Crystal record: HfZr3C (Pm-3m)

This crystal was built from HfZr3O (Pm-3m) by replacing O by C.

Method
r2SCAN: meta-GGA DFT (our DFT code), gave the structure
PBEsol: plane-wave DFT (our DFT code), relaxed for itself

Computing times, on virtual CPUs of a shared AMD EPYC server
Method | k-points | One run
r2SCAN (our DFT code) | 9×9×9 | 16 s on 1 CPU
PBEsol (our DFT code) | 9×9×9 | 13 s on 1 CPU
SCAN (VASP) | 9×9×9 | not given
HSE06 (our DFT code) | 7×7×7 | 22 s on 4 CPUs
HISS (our DFT code) | 7×7×7 | 26 s on 4 CPUs
One run is the wall time to compute the 5-atom cell from scratch, at fixed geometry with those k-points, plus any analysis of its bands, orbitals and charges, which differs between methods.

The formation energy's elemental references include diamond-cubic C. The plasma energy is the unscreened one, from the bands' slopes on the Fermi surface, which was sampled on a fine grid of its own, and not on the k-mesh. It is not the plasmon's energy, which is shifted by transitions between bands. Among metals that have been measured, Drude fits to optical data mostly come within 10% of such values for simple and noble metals. They are up to about 40% lower for transition metals and their compounds, and lower still for strongly correlated ones. Spin-orbit coupling can matter with Hf: in tests on metals with 5d elements, it lowered the plasma energy by 5% typically and 17% at most. The product ρλ of resistivity and mean free path follows from the Fermi surface alone, which was sampled on a fine grid of its own, and not on the k-mesh. It assumes one mean free path λ for all electrons, and gives neither ρ nor λ by itself. The smaller it is, the less resistivity a thin film's or wire's surfaces add. As a guide to real films it is rough: among metals that have been measured, fits to resistivity against thickness match it for some, and are larger for most, at times tenfold. Spin-orbit coupling can matter with Hf: in tests on W and Pt, it raised ρλ by 10 to 25%.

Structure
The crystal is cubic (Pm-3m). Its primitive cell in extended XYZ format, in Å:
5
Lattice="4.6149 0 0 0 4.6149 0 0 0 4.6149" pbc="T T T"
C 2.307 2.307 2.307
Zr 0 2.307 2.307
Zr 2.307 0 2.307
Zr 2.307 2.307 0
Hf 0 0 0

Stability
At 0 K, PBEsol finds an imaginary vibration in a supercell of 1080 atoms, which may only come from too few k-points, though BEEF-vdW in the program VASP finds no imaginary vibration at the zone centre.

Properties
Formation energy (eV/atom): r2SCAN gives −0.312, PBEsol gives −0.273
Volume per atom (Å³): r2SCAN gives 19.66, PBEsol gives 19.02
Drude plasma energy (mean over directions), in eV: r2SCAN gives 3.81, PBEsol gives 4.13
Resistivity times mean free path, ρλ (mean over directions), in 10⁻¹⁶ Ω m²: r2SCAN gives 11.7, PBEsol gives 10.3

It has no band gap in r2SCAN, and the states at the Fermi level are mainly Zr d and Hf d. It has none in HSE06 or HISS either.